Relaxed structures: Ce2SiGe

Films of Ce2SiGe with (100) faces were cut to different thicknesses. Each has the bulk's composition, and bare surfaces. Indices refer to the conventional cell of the ordered crystal (Pmn21). The in-plane lattice was held at the bulk's, and all atoms relaxed.

The (100) surface of Ce2SiGe (Pmn21), 3.9 Å film, spin-polarized, relaxed in LDA (VASP):
8
Lattice="8.155 0 0 0 5.6818 0 0 0 14.9315" pbc="T T F"
Ge 6.381 2.069 6.518
Ce 3.567 3.481 6.489
Ce 7.678 5.047 6.472
Si 2.294 0.767 6.621
Si 5.861 3.608 8.31
Ce 4.588 0.641 8.442
Ge 1.774 4.909 8.414
Ce 0.477 2.206 8.459
